Orthorhombic Pb3NAs from first principles

Pb3NAs was built from Ca3NAs (Pnma) by replacing Ca by Pb.

We optimised the atoms and lattice with plane-wave PBEsol in VASP, keeping the symmetry. For comparison we relaxed it with the machine-learned potential PET-OMat-S.

Computing times, on virtual CPUs of a shared server
Method | k-points | One run
PBEsol (VASP) | 5×3×5 | 2.7 min on 12 CPUs
PET-OMat-S | n/a | under 1 s on 1 CPU
One run is the wall time to compute the 20-atom cell from scratch, at fixed geometry with those k-points, plus any analysis of its bands, orbitals and charges, which differs between methods.

A machine-learned potential finds that this structure, once disturbed, distorts and gains at least 81 meV per atom. The density of states is a broadened average over interpolated bands, and can be 20% or more from the value at the Fermi level itself.

data_Pb3NAs
_symmetry_space_group_name_H-M 'Pnma'
_symmetry_Int_Tables_number 62
_cell_length_a 7.023
_cell_length_b 10.36
_cell_length_c 6.442
_cell_angle_alpha 90
_cell_angle_beta 90
_cell_angle_gamma 90
loop_
_atom_site_label
_atom_site_fract_x
_atom_site_fract_y
_atom_site_fract_z
N1 0 0 0.5
Pb1 0.4948 0.25 0.0631
Pb2 0.1789 0.5378 0.1756
As1 0.0783 0.25 0.9817

Property | PBEsol | PET-OMat-S
Formation energy (eV/atom) | 0.356 | 0.369
Volume per atom (Å³) | 23.43 | 24.97
Bulk modulus (GPa) | n/a | 54
Density of states within 0.4 eV of E_F (states/eV per atom) | 0.38 | n/a

It has no band gap in PBEsol, and the states at the Fermi level are mainly N p and Pb p.

At 0 K, PET-OMat-S finds it unstable, with imaginary vibration at the zone centre (down to 174i cm⁻¹). In PBEsol it is unstable against its elements.